Relaxed structures: ScNi8Au3

One point defect at a time was put into ScNi8Au3: Ni vacancy (site 1 of 4); Sc-on-Au antisite (next to 3 Au, 12 Ni and 1 Sc). The perfect cell has 36 atoms. Its lattice was held, and the atoms relaxed.

ScNi8Au3 (R3m), relaxed in PBEsol:
{"group": "R3m", "cell": {"a": 4.75, "c": 23.146}, "sites": [["Au", "3a", 0, 0, 0.3728], ["Au", "3a", 0, 0, 0.4993], ["Au", "3a", 0, 0, 0.8753], ["Ni", "3a", 0, 0, 0.1865], ["Ni", "3a", 0, 0, 0.6868], ["Ni", "9b", 0.0001, 0.5001, 0.9364], ["Ni", "9b", 0.0004, 0.5002, 0.4366], ["Sc", "3a", 0, 0, 0.9999]]}

A neutral Ni vacancy (site 1 of 4) in ScNi8Au3 (R3m), 36-atom cell, spin-polarized, relaxed in PBEsol:
35
Lattice="0 -2.7425 7.7154 7.1252 4.1138 0 0 8.2275 0" pbc="T T T"
Sc 0 0 -0.001
Sc 2.377 4.114 0.009
Sc 4.748 8.227 0.009
Ni 1.192 2.062 1.481
Ni 3.574 2.051 1.452
Ni 0 4.127 1.521
Ni 4.76 4.111 1.478
Ni 3.551 6.165 1.452
Ni 5.934 6.176 1.481
Ni 2.366 8.225 1.478
Ni 1.167 6.16 1.561
Ni 5.958 10.274 1.561
Au 0 0.008 2.891
Au 2.38 4.109 2.888
Au 4.746 8.222 2.888
Ni 2.398 1.373 3.4
Ni 4.727 5.486 3.4
Au 4.768 2.735 3.876
Au 0 2.762 3.874
Au 2.357 6.849 3.876
Ni 1.173 4.807 5.24
Ni 5.953 8.921 5.24
Ni 0 -1.377 5.268
Ni 1.188 0.684 5.321
Ni 3.573 0.686 5.347
Ni 2.369 2.746 5.327
Ni 3.552 4.8 5.347
Ni 5.937 4.797 5.321
Ni 4.757 6.859 5.327
Au 0 2.743 6.813
Au 4.756 2.74 6.794
Au 2.369 6.854 6.794
Ni 0 -0.002 7.249
Ni 2.31 4.115 7.25
Ni 4.816 8.229 7.25

A neutral Sc-on-Au antisite (next to 3 Au, 12 Ni and 1 Sc) in ScNi8Au3 (R3m), 36-atom cell, relaxed in PBEsol:
36
Lattice="0 -2.7425 7.7154 7.1252 4.1138 0 0 8.2275 0" pbc="T T T"
Sc 0.005 0.003 0.003
Sc 2.37 4.117 0.003
Ni 3.569 2.044 1.473
Ni 1.186 2.058 1.48
Ni 4.75 4.11 1.48
Ni 1.19 6.171 1.48
Ni 3.57 6.182 1.469
Ni 5.93 6.182 1.469
Ni 2.391 8.228 1.472
Ni 7.11 8.228 1.472
Ni 5.931 10.272 1.473
Au 0.002 0 2.883
Au 2.373 4.113 2.883
Sc 4.75 8.23 2.991
Ni 2.368 1.376 3.4
Ni 0.008 5.489 3.4
Ni 4.75 5.478 3.394
Au 4.75 2.72 3.87
Au 2.397 6.868 3.871
Au 7.104 6.868 3.871
Ni 1.191 0.678 5.329
Ni 3.561 0.689 5.336
Ni 2.378 2.743 5.329
Ni 7.123 2.743 5.329
Ni 1.184 4.792 5.329
Ni 3.554 4.801 5.315
Ni 5.946 4.801 5.315
Ni 4.75 6.858 5.323
Ni 5.939 8.917 5.336
Au 0.012 2.747 6.801
Au 4.75 2.732 6.801
Au 2.363 6.861 6.801
Ni 2.378 4.117 7.251
Ni 7.122 4.117 7.251
Ni 4.75 8.222 7.253
Sc 4.75 5.478 7.641
